Relaxed structures: In2GaPBi2

In In2GaPBi2, a fraction x of the Ga atoms was replaced by Al. Every composition used one cell of 12 atoms with 2 of these sites, and the atoms and the lattice relaxed.

In2GaPBi2 (F222), relaxed in r2SCAN (VASP):
{"group": "F222", "cell": {"a": 6.312, "b": 6.314, "c": 19.131}, "sites": [["Bi", "8h", 0.25, 0.25, 0.5827], ["Ga", "4b", 0, 0, 0.5], ["In", "8g", 0, 0, 0.1774], ["P", "4c", 0.25, 0.25, 0.25]]}

In2GaPBi2 (F222), relaxed in PBEsol (VASP):
{"group": "F222", "cell": {"a": 6.277, "b": 6.279, "c": 19.087}, "sites": [["Bi", "8h", 0.25, 0.25, 0.5828], ["Ga", "4b", 0, 0, 0.5], ["In", "8g", 0, 0, 0.1778], ["P", "4c", 0.25, 0.25, 0.25]]}

In2GaPBi2 (started in F222), relaxed in rev-vdW-DF2 (CP2K):
{"group": "I-4m2", "cell": {"a": 4.517, "c": 19.438}, "sites": [["Bi", "4f", 0, 0.5, 0.0831], ["Ga", "2b", 0, 0, 0.5], ["In", "4e", 0, 0, 0.1779], ["P", "2d", 0, 0.5, 0.75]]}

In4AlGaP2Bi4 (C222), relaxed in PBEsol (VASP):
{"group": "C222", "cell": {"a": 6.284, "b": 19.061, "c": 6.285}, "sites": [["Al", "2b", 0, 0.5, 0], ["Bi", "8l", 0.2496, 0.083, 0.2506], ["Ga", "2d", 0, 0, 0.5], ["In", "4g", 0, 0.1777, 0], ["In", "4h", 0, 0.3221, 0.5], ["P", "4k", 0.25, 0.25, 0.7505]]}

In4AlGaP2Bi4 (C222), relaxed in rev-vdW-DF2 (CP2K):
{"group": "C222", "cell": {"a": 6.387, "b": 19.388, "c": 6.387}, "sites": [["Al", "2b", 0, 0.5, 0], ["Bi", "8l", 0.2495, 0.417, 0.2496], ["Ga", "2d", 0, 0, 0.5], ["In", "4g", 0, 0.1778, 0], ["In", "4h", 0, 0.3222, 0.5], ["P", "4k", 0.25, 0.25, 0.75]]}

In2AlPBi2 (started in I-4m2), relaxed in PBEsol (VASP):
{"group": "F222", "cell": {"a": 6.288, "b": 6.29, "c": 19.051}, "sites": [["Al", "4b", 0, 0, 0.5], ["Bi", "8h", 0.25, 0.25, 0.5832], ["In", "8g", 0, 0, 0.1778], ["P", "4c", 0.25, 0.25, 0.25]]}

In2AlPBi2 (I-4m2), relaxed in rev-vdW-DF2 (CP2K):
{"group": "I-4m2", "cell": {"a": 4.516, "c": 19.342}, "sites": [["Al", "2b", 0, 0, 0.5], ["Bi", "4f", 0, 0.5, 0.5828], ["In", "4e", 0, 0, 0.1776], ["P", "2c", 0, 0.5, 0.25]]}
